Magnetic moments of SrNi4Sn2 (I4/mcm)

The starting structure is Materials Project mp-18127.

Method
VASP relaxed the atoms and the lattice in PBE, with PBE PAW potentials (Ni_pv, Sr_sv, Sn_d), a 520 eV cutoff, Gaussian smearing of 0.1 eV and 5×5×5 k-points along the computed cell's own vectors. The spins are collinear and spin–orbit coupling is left out, so no moment has an orbital part. An atom's moment is the part within a sphere round it, so the atoms' moments needn't add up to the cell's.

Computing times, on virtual CPUs of a shared Intel Xeon server
Method | k-points | Work | Runs | Total CPU time
PBE (VASP) | 5×5×5 | 1 cell of 14 atoms, relaxed | 6 | 6.4 h
A total includes any relaxation, mostly from another method's geometry, and further runs for band edges, spin states, other properties or references, whose cells and meshes can differ.

The PBE formation energy is against the pure elements, each relaxed by the same method, and has no fitted corrections. In a test on known compounds, such values lay typically 0.05 eV per atom from measured enthalpies, and over 0.18 in one case of ten. It doesn't show whether the crystal is stable against other compounds.

Results
Net spin moment of the 14-atom cell: PBE gives 0.00 μB
Formation energy: PBE gives −0.310 eV/atom
Volume: PBE gives 17.32 Å³ per atom

In PBE the state given has no atom with a moment of 0.1 μB or more, and no gap or one of under 0.1 eV. Its spins started with sizes of 1.5 μB on Ni. The crystal was first relaxed from a start with parallel spins, and two other patterns of signs were then tried at that geometry. Both ended with much the same moments as the first. An order that wasn't tried may lie lower. The relaxation kept the symmetry of the atoms and their starting spins. Any distortions of under 0.02 Å were then averaged out.

Structure
The crystal is tetragonal (I4/mcm). Its 14-atom cell in JSON:
{"lattice_angstrom": [[-3.9471, 3.9471, 3.8918], [3.9471, -3.9471, 3.8918], [3.9471, 3.9471, -3.8918]], "species": ["Ni", "Ni", "Ni", "Ni", "Ni", "Ni", "Ni", "Ni", "Sr", "Sr", "Sn", "Sn", "Sn", "Sn"], "fractional": [[0.9741, 0.2019, 0.5], [0.2019, 0.7019, 0.2278], [0.4741, 0.9741, 0.7722], [0.7019, 0.4741, 0.5], [0.2981, 0.5259, 0.5], [0.7981, 0.2981, 0.7722], [0.0259, 0.7981, 0.5], [0.5259, 0.0259, 0.2278], [0.25, 0.25, 0.0], [0.75, 0.75, 0.0], [0.6599, 0.8401, 0.5], [0.1599, 0.6599, 0.8199], [0.8401, 0.3401, 0.1801], [0.3401, 0.1599, 0.5]]}

Spin moments in μB, in the same order of atoms:
PBE: 0.00 0.00 0.00 0.00 0.00 0.00 0.00 0.00 0.00 0.00 0.00 0.00 0.00 0.00

Experiment
The measured lattice constant a is 7.8916 Å (quoted by Materials Cloud, n.d.), while PBE gives 7.894 Å. The measured lattice constant c is 7.7485 Å (quoted by Materials Cloud, n.d.), while PBE gives 7.784 Å.